Relaxed structures: Ba4Mg2RhCu

One point defect at a time was put into Ba4Mg2RhCu: Rh-on-Mg antisite (next to 3 Cu); Cu vacancy; Mg-on-Cu antisite. The perfect cell has 32 atoms. Its lattice was held, and the atoms relaxed.

A neutral Rh-on-Mg antisite (next to 3 Cu) in Ba4Mg2RhCu (P-6m2), 32-atom cell, relaxed in r2SCAN:
{"group": "P-6m2", "cell": {"a": 9.318, "c": 17.536}, "sites": [["Ba", "2g", 0, 0, 0.1227], ["Ba", "2h", "1/3", "2/3", 0.3652], ["Ba", "6n", 0.001, 0.5005, 0.1233], ["Ba", "6n", 0.3109, 0.1554, 0.3752], ["Cu", "1f", "2/3", "1/3", 0.5], ["Cu", "3k", 0.1574, 0.3148, 0.5], ["Mg", "1c", "1/3", "2/3", 0], ["Mg", "3j", 0.334, 0.167, 0], ["Mg", "3k", 0.0081, 0.5041, 0.5], ["Rh", "1b", 0, 0, 0.5], ["Rh", "1e", "2/3", "1/3", 0], ["Rh", "3j", 0.167, 0.3341, 0]]}

A neutral Rh-on-Mg antisite (next to 3 Cu) in Ba4Mg2RhCu (P-6m2), 32-atom cell, relaxed in PBEsol:
{"group": "P-6m2", "cell": {"a": 9.207, "c": 16.676}, "sites": [["Ba", "2g", 0, 0, 0.1247], ["Ba", "2h", "1/3", "2/3", 0.3651], ["Ba", "6n", 0.0006, 0.5003, 0.126], ["Ba", "6n", 0.3088, 0.1544, 0.3726], ["Cu", "1f", "2/3", "1/3", 0.5], ["Cu", "3k", 0.1593, 0.3186, 0.5], ["Mg", "1c", "1/3", "2/3", 0], ["Mg", "3j", 0.3341, 0.167, 0], ["Mg", "3k", 0.0043, 0.5021, 0.5], ["Rh", "1b", 0, 0, 0.5], ["Rh", "1e", "2/3", "1/3", 0], ["Rh", "3j", 0.1669, 0.3339, 0]]}

A neutral Cu vacancy in Ba4Mg2RhCu (P-6m2), 32-atom cell, relaxed in r2SCAN:
{"group": "P-6m2", "cell": {"a": 9.318, "c": 17.536}, "sites": [["Ba", "2h", "1/3", "2/3", 0.1213], ["Ba", "2i", "2/3", "1/3", 0.3751], ["Ba", "6n", 0.1716, 0.3432, 0.3626], ["Ba", "6n", 0.3342, 0.1671, 0.1231], ["Cu", "3k", 0.0003, 0.5002, 0.5], ["Mg", "1d", "1/3", "2/3", 0.5], ["Mg", "1e", "2/3", "1/3", 0], ["Mg", "3j", 0.1659, 0.3319, 0], ["Mg", "3k", 0.3138, 0.1569, 0.5], ["Rh", "1a", 0, 0, 0], ["Rh", "3j", 0.5001, 0.0002, 0]]}

A neutral Cu vacancy in Ba4Mg2RhCu (P-6m2), 32-atom cell, relaxed in PBEsol:
{"group": "P-6m2", "cell": {"a": 9.207, "c": 16.676}, "sites": [["Ba", "2h", "1/3", "2/3", 0.1237], ["Ba", "2i", "2/3", "1/3", 0.3753], ["Ba", "6n", 0.1725, 0.345, 0.3592], ["Ba", "6n", 0.3343, 0.1671, 0.1256], ["Cu", "3k", 0.5005, 0.001, 0.5], ["Mg", "1d", "1/3", "2/3", 0.5], ["Mg", "1e", "2/3", "1/3", 0], ["Mg", "3j", 0.1661, 0.3321, 0], ["Mg", "3k", 0.3043, 0.1521, 0.5], ["Rh", "1a", 0, 0, 0], ["Rh", "3j", 0.5001, 0.0001, 0]]}

A neutral Mg-on-Cu antisite in Ba4Mg2RhCu (P-6m2), 32-atom cell, relaxed in r2SCAN:
{"group": "P-6m2", "cell": {"a": 9.318, "c": 17.536}, "sites": [["Ba", "2h", "1/3", "2/3", 0.123], ["Ba", "2i", "2/3", "1/3", 0.352], ["Ba", "6n", 0.1703, 0.3406, 0.3664], ["Ba", "6n", 0.3328, 0.1664, 0.1218], ["Cu", "3k", 0.0087, 0.5043, 0.5], ["Mg", "1b", 0, 0, 0.5], ["Mg", "1d", "1/3", "2/3", 0.5], ["Mg", "1e", "2/3", "1/3", 0], ["Mg", "3j", 0.1672, 0.3344, 0], ["Mg", "3k", 0.3702, 0.1851, 0.5], ["Rh", "1a", 0, 0, 0], ["Rh", "3j", 0.5004, 0.0007, 0]]}

A neutral Mg-on-Cu antisite in Ba4Mg2RhCu (P-6m2), 32-atom cell, relaxed in PBEsol:
{"group": "P-6m2", "cell": {"a": 9.207, "c": 16.676}, "sites": [["Ba", "2h", "1/3", "2/3", 0.125], ["Ba", "2i", "2/3", "1/3", 0.3505], ["Ba", "6n", 0.1708, 0.3416, 0.3631], ["Ba", "6n", 0.3328, 0.1664, 0.1245], ["Cu", "3k", 0.0086, 0.5043, 0.5], ["Mg", "1b", 0, 0, 0.5], ["Mg", "1d", "1/3", "2/3", 0.5], ["Mg", "1e", "2/3", "1/3", 0], ["Mg", "3j", 0.1669, 0.3339, 0], ["Mg", "3k", 0.3668, 0.1834, 0.5], ["Rh", "1a", 0, 0, 0], ["Rh", "3j", 0.5002, 0.0004, 0]]}
